Relaxed structures: Bi3S4

Sheets with different numbers of (0001) layers were taken from layered Bi3S4, stacked as in the bulk. Each sheet stands free in vacuum, and its atoms and in-plane lattice relaxed.

A sheet of Bi3S4 (R-3m), 1 layer, relaxed in r2SCAN+D3(BJ):
7
Lattice="4.1714 0 0 -2.0857 3.6125 0 0 0 22.6183" pbc="T T F"
S 0 0 6.589
Bi 2.086 1.204 7.86
S 0 2.408 9.771
Bi 0 0 11.309
S 2.086 1.204 12.847
Bi 0 2.408 14.758
S 0 0 16.029

A sheet of Bi3S4 (R-3m), 1 layer, relaxed in rVV10:
7
Lattice="4.2255 0 0 -2.1127 3.6594 0 0 0 22.6183" pbc="T T F"
S 0 0 6.463
Bi 2.113 1.22 7.762
S 0 2.44 9.729
Bi 0 0 11.309
S 2.113 1.22 12.889
Bi 0 2.44 14.857
S 0 0 16.155

A sheet of Bi3S4 (R-3m), 2 layers, relaxed in r2SCAN+D3(BJ):
14
Lattice="4.1758 0 0 -2.0879 3.6163 0 0 0 34.792" pbc="T T F"
S 0 0 6.606
Bi 2.088 1.205 7.874
S 0 2.411 9.782
Bi 0 0 11.32
S 2.088 1.205 12.852
Bi 0 2.411 14.761
S 0 0 16.022
S 2.088 1.205 18.77
Bi 0 2.411 20.031
S 0 0 21.94
Bi 2.088 1.205 23.472
S 0 2.411 25.009
Bi 0 0 26.918
S 2.088 1.205 28.186

A sheet of Bi3S4 (R-3m), 2 layers, relaxed in rVV10:
14
Lattice="4.2337 0 0 -2.1169 3.6665 0 0 0 34.792" pbc="T T F"
S 0 0 6.443
Bi 2.117 1.222 7.737
S 0 2.444 9.7
Bi 0 0 11.276
S 2.117 1.222 12.851
Bi 0 2.444 14.81
S 0 0 16.105
S 2.117 1.222 18.687
Bi 0 2.444 19.982
S 0 0 21.941
Bi 2.117 1.222 23.516
S 0 2.444 25.092
Bi 0 0 27.055
S 2.117 1.222 28.349
